Relaxed structures: MgSnAs2

In MgSnAs2, one Mg atom in 7 was replaced by Cu or In. All runs used one cell of 28 atoms, in which the atoms and the lattice relaxed.

MgSnAs2 (R3m), relaxed in PBEsol (VASP):
{"group": "R3m", "cell": {"a": 4.29, "c": 20.764}, "sites": [["As", "3a", 0, 0, 0.1208], ["As", "3a", 0, 0, 0.6307], ["Mg", "3a", 0, 0, 0.9901], ["Sn", "3a", 0, 0, 0.5083]]}

Cu substituting for Mg in MgSnAs2 (R3m), 1 in 7, relaxed in PBEsol (VASP):
{"group": "R3", "cell": {"a": 11.232, "c": 20.74}, "sites": [["As", "3a", 0, 0, 0.3693], ["As", "3a", 0, 0, 0.8894], ["As", "9b", 0.041, 0.2184, 0.0325], ["As", "9b", 0.0453, 0.2379, 0.5454], ["As", "9b", 0.1433, 0.7133, 0.8793], ["As", "9b", 0.144, 0.718, 0.3718], ["Cu", "3a", 0, 0, 0.0059], ["Mg", "9b", 0.0511, 0.2404, 0.6754], ["Mg", "9b", 0.1441, 0.7204, 0.0095], ["Sn", "3a", 0, 0, 0.4918], ["Sn", "9b", 0.0463, 0.2354, 0.1559], ["Sn", "9b", 0.1455, 0.7135, 0.4946]]}

In substituting for Mg in MgSnAs2 (R3m), 1 in 7, relaxed in PBEsol (VASP):
{"group": "R3", "cell": {"a": 11.405, "c": 20.758}, "sites": [["As", "3a", 0, 0, 0.1224], ["As", "3a", 0, 0, 0.6315], ["As", "9b", 0.047, 0.8086, 0.7878], ["As", "9b", 0.0528, 0.8132, 0.2969], ["As", "9b", 0.1395, 0.4248, 0.6304], ["As", "9b", 0.1435, 0.4302, 0.1214], ["In", "3a", 0, 0, 0.9907], ["Mg", "9b", 0.0444, 0.8078, 0.6577], ["Mg", "9b", 0.1493, 0.4299, 0.9913], ["Sn", "3a", 0, 0, 0.5086], ["Sn", "9b", 0.0494, 0.8083, 0.1741], ["Sn", "9b", 0.1429, 0.4292, 0.506]]}
